Crystal record: Zn3FeS4 (I-42m)

This crystal was modelled from Cu3FeS4 (I-42m) by replacing Cu by Zn.

We optimised the atoms and lattice with plane-wave PBEsol in our DFT code, keeping the symmetry. For comparison we relaxed it with the machine-learned potential MACE-MPA-0 and r2SCAN (VASP).

Computing times, on virtual CPUs of a shared AMD EPYC server
Method | k-points | One run
PBEsol (our DFT code) | 9×9×9 | 97 s on 1 CPU
TM (VASP) | 9×9×9 | not given
r2SCAN (VASP) | 9×9×9 | not given
HISS (our DFT code) | 5×5×5 | 69 s on 4 CPUs
HSE06 (our DFT code) | 7×7×7 | 80 s on 12 CPUs
MACE-MPA-0 | n/a | under 1 s on 1 CPU
PBEsol+DMFT (w2dynamics) | 8×8×8 | not given
One run is the wall time to compute the 8-atom cell from scratch, at fixed geometry with those k-points, plus any analysis of its bands, orbitals and charges, which differs between methods. DMFT's k-points and times are for primitive cells, which can have fewer atoms, and one run covers its bands and all the iterations of its loop.

The formation energy's elemental references include the S8 molecule. The density of states is a broadened average over interpolated bands, and can be 20% or more from the value at the Fermi level itself. Bulk Zn3FeS4 was computed with parallel spins. At its relaxed geometry under PBEsol, the lower of two antiparallel starts ends within 15 meV per magnetic atom, so the true order is left open.

Formation energy (eV/atom): PBEsol gives −0.637, MACE-MPA-0 gives −0.640, r2SCAN gives −0.827
Spin moment per atom (μB): PBEsol gives 0.50, r2SCAN gives 0.50
Volume per atom (Å³): PBEsol gives 19.00, MACE-MPA-0 gives 19.99, r2SCAN gives 19.56
Bulk modulus (GPa): PBEsol gives 78, MACE-MPA-0 gives 69
Density of states at E_F (states/eV per atom): PBEsol gives 0.52, r2SCAN gives 0.56
Shear modulus (GPa): PBEsol gives 31, MACE-MPA-0 gives 25

It has no band gap in PBEsol, and the states at the Fermi level are mainly Fe d. Dynamical mean-field theory (PBEsol+DMFT in w2dynamics; U = 6.6 eV and J = 0.82 eV on Fe d; a static U of 3 eV on S p) describes the paramagnet at 600 K. Such results depend on U and J, and a gap is typically 0.6 eV off. The paramagnet is an insulator, whose states are 69% Fe d just below the gap and 81% just above. It has a gap of about 0.7 eV and unscreened d moments of up to 3.4 μB.

At 0 K, PBEsol finds no imaginary vibration at the zone centre.

The crystal is tetragonal (I-42m). Its primitive cell in extended XYZ format, in Å:
8
Lattice="-2.6709 2.6709 5.3277 2.6709 -2.6709 5.3277 2.6709 2.6709 -5.3277" pbc="T T T"
S 1.317 -1.317 4.013
S 1.354 1.354 1.315
S -1.317 1.317 4.013
S 1.317 1.317 6.643
Fe 0 0 5.328
Zn 0 0 0
Zn 2.671 0 2.664
Zn 0 2.671 2.664